Computed properties of NbTaTi2C4 (I-4m2)

NbTaTi2C4 was modelled from ZrTaTi2C4 (I-4m2; itself made from TaC by substitution) by replacing Zr by Nb.

Method
The DFT code relaxed the cell in PBEsol, with the DFT code's soft PAW datasets, plane waves to 420 eV, Gaussian smearing of 0.1 eV. A copy was also relaxed with the machine-learned potential PET-OMat-S and r2SCAN.

Computing times, on virtual CPUs of a shared Intel Xeon (Granite Rapids) server
Method | k-points | One run
PBEsol | 11×11×11 | 1.9 min on 1 CPU
r2SCAN | 11×11×11 | 84 s on 1 CPU
PET-OMat-S | n/a | under 1 s on 1 CPU
One run is the wall time to compute the 8-atom cell from scratch, at fixed geometry with those k-points, plus any analysis of its bands, orbitals and charges, which differs between methods.

The formation energy's elemental references include diamond-cubic C. The resistivity is only the part that phonons cause in a perfect, ordered crystal, by the Boltzmann equation with harmonic phonons and no thermal expansion. In tests, half of 39 compounds measured 1.2 to 2 times PBEsol's, in part from their defects. A third measured more, carbides often several times as much, and a few somewhat less. Spin-orbit coupling is left out, and can matter with Ta: in tests with Ta, W, Re, Ir and Pt, leaving it out put the resistivity 4 to 36% low. The mean over directions is the inverse of the mean conductivity, and is near a polycrystal's value.

Structure
data_NbTaTi2C4
_symmetry_space_group_name_H-M 'I-4m2'
_symmetry_Int_Tables_number 119
_cell_length_a 4.372
_cell_length_b 4.372
_cell_length_c 8.756
_cell_angle_alpha 90
_cell_angle_beta 90
_cell_angle_gamma 90
loop_
_atom_site_label
_atom_site_fract_x
_atom_site_fract_y
_atom_site_fract_z
C1 0 0 0.2535
C2 0 0.5 0.0021
Ti1 0 0 0.5
Ti2 0 0.5 0.25
Nb1 0 0 0
Ta1 0.5 0 0.25

Properties
Property | PBEsol | PET-OMat-S | r2SCAN
Formation energy (eV/atom) | −0.848 | −0.781 | −0.939
Volume per atom (Å³) | 10.46 | 10.80 | 10.68
Resistivity from phonons at 300 K (mean over directions), in μΩ cm | 16.5 | n/a | n/a
Bulk modulus (GPa) | 302 | 273 | 297

It has no band gap in PBEsol.

Stability
At 0 K, PBEsol finds no imaginary vibration in a supercell of 216 atoms.